Relaxed structures: SrAl6HfO12

One point defect at a time was put into SrAl6HfO12: O vacancy (site 2 of 6); Al vacancy (site 4 of 4). The perfect cell has 40 atoms. Its lattice was held, and the atoms relaxed.

SrAl6HfO12 (C2), relaxed in HSE06:
{"group": "C2", "cell": {"a": 10.362, "b": 8.888, "c": 5.888, "beta": 115.05}, "sites": [["Al", "2a", 0, 0.2041, 0], ["Al", "2b", 0, 0.8054, 0.5], ["Al", "4c", 0.1982, 0.5641, 0.9427], ["Al", "4c", 0.1995, 0.434, 0.4445], ["Hf", "2b", 0, 0.1437, 0.5], ["O", "4c", 0.101, 0.2647, 0.3116], ["O", "4c", 0.1087, 0.944, 0.4474], ["O", "4c", 0.1109, 0.7191, 0.7668], ["O", "4c", 0.112, 0.1007, 0.8966], ["O", "4c", 0.1506, 0.5578, 0.1946], ["O", "4c", 0.1829, 0.4225, 0.7272], ["Sr", "2a", 0, 0.833, 0]]}

SrAl6HfO12 (C2), relaxed in PBEsol:
{"group": "C2", "cell": {"a": 10.379, "b": 8.531, "c": 5.941, "beta": 116.01}, "sites": [["Al", "2a", 0, 0.1916, 0], ["Al", "2b", 0, 0.8169, 0.5], ["Al", "4c", 0.1957, 0.5559, 0.9391], ["Al", "4c", 0.1994, 0.4401, 0.4419], ["Hf", "2b", 0, 0.1723, 0.5], ["O", "4c", 0.1042, 0.2658, 0.3], ["O", "4c", 0.1097, 0.9543, 0.4385], ["O", "4c", 0.1141, 0.0916, 0.8963], ["O", "4c", 0.1156, 0.7201, 0.7608], ["O", "4c", 0.1462, 0.5676, 0.1879], ["O", "4c", 0.1634, 0.4051, 0.7083], ["Sr", "2a", 0, 0.8183, 0]]}

SrAl6HfO12 (C2), relaxed in r2SCAN:
{"group": "C2", "cell": {"a": 10.379, "b": 8.613, "c": 5.931, "beta": 115.9}, "sites": [["Al", "2a", 0, 0.1949, 0], ["Al", "2b", 0, 0.8144, 0.5], ["Al", "4c", 0.1968, 0.5583, 0.9388], ["Al", "4c", 0.1997, 0.4384, 0.4417], ["Hf", "2b", 0, 0.1658, 0.5], ["O", "4c", 0.1035, 0.2659, 0.302], ["O", "4c", 0.1096, 0.9517, 0.4419], ["O", "4c", 0.1135, 0.0944, 0.8976], ["O", "4c", 0.1144, 0.7193, 0.7604], ["O", "4c", 0.1481, 0.5643, 0.1883], ["O", "4c", 0.1689, 0.4099, 0.7125], ["Sr", "2a", 0, 0.8205, 0]]}

A neutral O vacancy (site 2 of 6) in SrAl6HfO12 (C2), 40-atom cell, relaxed in HSE06:
39
Lattice="-2.4956 -4.4438 -5.4267 -2.4956 4.4438 -5.4267 7.8596 4.4438 -5.0557" pbc="T T T"
O 2.637 4.038 -13.47
Al 1.451 2.714 -13.223
O 2.145 1.683 -12.025
O 3.962 5.246 -11.745
Al 2.726 0.412 -10.946
O 1.562 5.261 -10.926
Al 5.135 1.652 -10.574
Al -2.085 0.683 -10.455
Sr 0.599 2.606 -10.429
Al 3.156 5.117 -10.12
O 1.614 0.363 -9.577
O -1.551 2.049 -9.536
O -2.659 -0.552 -9.355
O 3.621 6.572 -9.363
O 5.626 2.315 -8.982
O 2.852 3.842 -9.004
Al 6.267 3.849 -8.274
O 0.164 4.023 -8.271
Al 1.142 -0.691 -8.239
Al -1.183 2.876 -8.1
Al -3.492 -0.493 -7.84
Al 1.852 3.841 -7.557
Hf 4.557 1.577 -7.357
O 2.547 -0.918 -7.216
O -2.771 -1.928 -7.101
O -0.151 -0.69 -7.022
O 2.614 2.315 -6.892
O 5.314 3.463 -6.756
O -0.76 1.97 -6.723
O 1.689 4.849 -6.169
O -1.086 -3.48 -6.017
Al -0.375 0.538 -5.801
Sr -2.281 3.007 -5.294
Al 2.55 1.696 -5.243
O 1.05 0.956 -4.75
O -1.638 0.487 -4.561
O 2.829 2.371 -3.647
Hf 1.319 1.471 -2.6
O 0.021 -0.36 -2.468

A neutral O vacancy (site 2 of 6) in SrAl6HfO12 (C2), 40-atom cell, relaxed in PBEsol:
39
Lattice="-2.4465 -4.2655 -5.4035 -2.4465 4.2655 -5.4035 7.9291 4.2655 -5.1371" pbc="T T T"
O 2.824 3.908 -13.61
Al 1.592 2.658 -13.264
O 2.289 1.695 -12.026
O 4.102 5.102 -11.786
O -3.475 0.864 -11.388
O 1.696 4.949 -10.981
Al 2.858 0.438 -10.923
Al 5.277 1.556 -10.57
Sr 0.588 2.489 -10.498
Al -1.974 0.565 -10.434
Al 3.285 4.85 -10.175
O 1.683 0.469 -9.597
O -1.523 1.952 -9.501
O 3.625 6.353 -9.418
O -2.424 -0.721 -9.264
O 5.793 2.184 -8.982
O 3.07 3.61 -8.974
Al 1.236 -0.617 -8.294
Al 6.365 3.733 -8.295
O 0.294 3.898 -8.324
Al -1.086 2.813 -8.095
Al -3.418 -0.428 -7.826
Al 1.943 3.704 -7.593
Hf 4.551 1.548 -7.444
O 2.655 -0.732 -7.276
O -2.715 -1.781 -6.955
O -0.096 -0.829 -7.047
O 2.628 2.183 -6.899
O 5.358 3.354 -6.796
O -0.665 1.849 -6.741
O 1.782 4.717 -6.186
Al -0.323 0.431 -5.783
Sr -2.323 2.788 -5.367
Al 2.606 1.519 -5.273
O 1.103 0.804 -4.751
O -1.634 0.479 -4.573
O 2.89 2.31 -3.746
Hf 1.334 1.616 -2.587
O 0.041 -0.278 -2.424

A neutral O vacancy (site 2 of 6) in SrAl6HfO12 (C2), 40-atom cell, relaxed in r2SCAN:
39
Lattice="-2.4539 -4.3064 -5.4034 -2.4539 4.3064 -5.4034 7.9213 4.3064 -5.1226" pbc="T T T"
O 2.799 3.93 -13.559
Al 1.574 2.673 -13.249
O 2.256 1.687 -12.027
O 4.091 5.122 -11.761
O -3.491 0.894 -11.378
O 1.668 5.035 -10.969
Al 2.832 0.432 -10.936
Al 5.252 1.575 -10.575
Sr 0.611 2.541 -10.466
Al -1.99 0.612 -10.423
Al 3.251 4.92 -10.164
O 1.68 0.439 -9.593
O -1.527 1.998 -9.506
O 3.637 6.392 -9.393
O -2.468 -0.656 -9.274
O 5.749 2.215 -8.989
O 2.992 3.677 -8.988
Al 1.228 -0.636 -8.285
Al 6.363 3.744 -8.289
O 0.259 3.934 -8.277
Al -1.104 2.824 -8.084
Al -3.427 -0.444 -7.815
Al 1.922 3.749 -7.575
Hf 4.541 1.551 -7.438
O 2.648 -0.757 -7.278
O -2.725 -1.822 -6.986
O -0.093 -0.828 -7.036
O 2.619 2.228 -6.896
O -0.674 1.842 -6.753
O 5.348 3.378 -6.795
O 1.758 4.762 -6.178
Al -0.315 0.436 -5.787
Al 2.595 1.572 -5.272
Sr -2.295 2.817 -5.338
O 1.109 0.833 -4.763
O -1.602 0.461 -4.564
O 2.894 2.325 -3.732
Hf 1.359 1.589 -2.569
O 0.038 -0.315 -2.419

A neutral Al vacancy (site 4 of 4) in SrAl6HfO12 (C2), 40-atom cell, spin-polarized, relaxed in HSE06:
{"group": "C2", "cell": {"a": 11.946, "b": 8.888, "c": 10.362, "beta": 116.75}, "sites": [["Al", "2a", 0, 0.0663, 0], ["Al", "4c", 0.0161, 0.1854, 0.725], ["Al", "4c", 0.0577, 0.7053, 0.2557], ["Al", "4c", 0.2072, 0.8122, 0.0124], ["Al", "4c", 0.2211, 0.3137, 0.4724], ["Al", "4c", 0.2341, 0.0132, 0.7826], ["Hf", "2a", 0, 0.4079, 0], ["Hf", "2b", 0, 0.8834, 0.5], ["O", "4c", 0.0182, 0.2131, 0.1267], ["O", "4c", 0.0544, 0.3441, 0.3945], ["O", "4c", 0.0574, 0.6903, 0.4321], ["O", "4c", 0.0581, 0.0059, 0.685], ["O", "4c", 0.1008, 0.5541, 0.1768], ["O", "4c", 0.1018, 0.7139, 0.8608], ["O", "4c", 0.1364, 0.962, 0.0595], ["O", "4c", 0.1568, 0.1353, 0.4088], ["O", "4c", 0.1874, 0.83, 0.3415], ["O", "4c", 0.1931, 0.4011, 0.0507], ["O", "4c", 0.1937, 0.2057, 0.8305], ["O", "4c", 0.2059, 0.8808, 0.6293], ["Sr", "4c", 0.2042, 0.5716, 0.7134]]}

A neutral Al vacancy (site 4 of 4) in SrAl6HfO12 (C2), 40-atom cell, spin-polarized, relaxed in r2SCAN:
{"group": "C2", "cell": {"a": 11.869, "b": 8.613, "c": 10.379, "beta": 115.98}, "sites": [["Al", "2a", 0, 0.0698, 0], ["Al", "4c", 0.014, 0.1867, 0.7236], ["Al", "4c", 0.0577, 0.7122, 0.2534], ["Al", "4c", 0.2078, 0.8101, 0.0154], ["Al", "4c", 0.2184, 0.3144, 0.4716], ["Al", "4c", 0.2321, 0.0098, 0.782], ["Hf", "2a", 0, 0.417, 0], ["Hf", "2b", 0, 0.8823, 0.5], ["O", "4c", 0.0186, 0.2185, 0.1278], ["O", "4c", 0.053, 0.3509, 0.3958], ["O", "4c", 0.0551, 0.6897, 0.4247], ["O", "4c", 0.0572, 0.9982, 0.6911], ["O", "4c", 0.1008, 0.7079, 0.8676], ["O", "4c", 0.105, 0.5575, 0.1786], ["O", "4c", 0.1366, 0.9627, 0.0639], ["O", "4c", 0.1551, 0.1285, 0.413], ["O", "4c", 0.1907, 0.2101, 0.8245], ["O", "4c", 0.1921, 0.8349, 0.3432], ["O", "4c", 0.1943, 0.3995, 0.0511], ["O", "4c", 0.2056, 0.8744, 0.6306], ["Sr", "4c", 0.194, 0.566, 0.7093]]}
